HfV3S4O4 (Cmmm)

This crystal was built from HfTi3O8 (Cmmm; itself made from TiO2 by substitution) by replacing 50% of the O by S in an ordered pattern, then replacing Ti by W, then replacing W by V.

PBE: plane-wave DFT (VASP), gave the structure
r2SCAN: meta-GGA DFT (VASP), at the PBE geometry

Computing times, on virtual CPUs of a shared server
Method | k-points | One run
PBE (VASP) | 6×6×5 | 4.3 min on 8 CPUs
r2SCAN (VASP) | 6×6×5 | 9.8 min on 6 CPUs
One run is the wall time to compute the 12-atom cell from scratch, at fixed geometry with those k-points, plus any analysis of its bands, orbitals and charges, which differs between methods.

A machine-learned potential finds that this structure, once disturbed, distorts and gains at least 80 meV per atom. The density of states is a broadened average over interpolated bands, and can be 20% or more from the value at the Fermi level itself. The formation energy's elemental references include the S8 molecule. The spins were started parallel, and another order may lie lower.

data_HfV3S4O4
_symmetry_space_group_name_H-M 'Cmmm'
_symmetry_Int_Tables_number 65
_cell_length_a 6.618
_cell_length_b 8.548
_cell_length_c 6.04
_cell_angle_alpha 90
_cell_angle_beta 90
_cell_angle_gamma 90
loop_
_atom_site_label
_atom_site_fract_x
_atom_site_fract_y
_atom_site_fract_z
S1 0 0.2825 0.2644
O1 0.1813 0 0
O2 0.1981 0 0.5
V1 0 0 0.2602
V2 0 0.5 0.5
Hf1 0 0.5 0

Formation energy (eV/atom): PBE gives −1.607
Spin moment per atom (μB): PBE gives 0.25, r2SCAN gives 0.27
Volume per atom (Å³): PBE gives 14.24
Density of states within 0.4 eV of E_F (states/eV per atom): PBE gives 0.50, r2SCAN gives 0.44

It has no band gap in PBE, and the states at the Fermi level are mainly V d. The machine-learned potential PET-OMat-S has no result, as it relaxes the parent to another structure.